Cubic Pd7In from first principles

This crystal was derived from Pt7In (Fm-3m) by replacing Pt by Pd.

Method
r2SCAN: meta-GGA DFT (our DFT code), gave the structure
HSE06: hybrid DFT (our DFT code), relaxed for itself
PBEsol: plane-wave DFT (our DFT code), relaxed for itself

Computing times, on virtual CPUs of a shared AMD EPYC server
Method | k-points | One run
r2SCAN (our DFT code) | 8×8×8 | 34 s on 1 CPU
PBEsol (our DFT code) | 8×8×8 | 18 s on 1 CPU
revTPSS (VASP) | 8×8×8 | not given
mBEEF (VASP) | 8×8×8 | not given
HSE06 (our DFT code) | 7×7×7 | 32 s on 8 CPUs
One run is the wall time to compute the 8-atom cell from scratch, at fixed geometry with those k-points, plus any analysis of its bands, orbitals and charges, which differs between methods.

The resistivity is only the part that phonons cause in a perfect, ordered crystal, by the Boltzmann equation with harmonic phonons and no thermal expansion. In tests, half of 74 compounds measured 1.1 to 2 times r2SCAN's value, or 1.2 to 2.1 times PBEsol's, in part from their defects. A quarter measured more, carbides often several times as much, and a few about a third less than was computed. HSE06 tends to make a metal's bands too wide and its moments too large, so a GGA is often nearer to measurement. The density of states is a broadened average over interpolated bands, and can be 20% or more from the value at the Fermi level itself.

Structure
data_Pd7In
_symmetry_space_group_name_H-M 'Fm-3m'
_symmetry_Int_Tables_number 225
_cell_length_a 7.901
_cell_length_b 7.901
_cell_length_c 7.901
_cell_angle_alpha 90
_cell_angle_beta 90
_cell_angle_gamma 90
loop_
_atom_site_label
_atom_site_fract_x
_atom_site_fract_y
_atom_site_fract_z
In1 0 0 0.5
Pd1 0 0 0
Pd2 0 0.25 0.25

Stability
At 0 K, r2SCAN finds no imaginary vibration in a supercell of 64 atoms.

Properties
Property | Method and value
Formation energy (eV/atom) | r2SCAN gives −0.254, HSE06 gives −0.332, PBEsol gives −0.236
Volume per atom (Å³) | r2SCAN gives 15.41, HSE06 gives 15.41, PBEsol gives 15.05
Resistivity from phonons at 300 K (mean over directions), in μΩ cm | r2SCAN gives 15.8, PBEsol gives 13.7
Bulk modulus (GPa) | HSE06 gives 166, PBEsol gives 189
Density of states at E_F (states/eV per atom) | r2SCAN gives 1.33, HSE06 gives 0.94, PBEsol gives 1.36

It has no band gap in r2SCAN, and the states at the Fermi level are mainly Pd d. It has none in HSE06 either.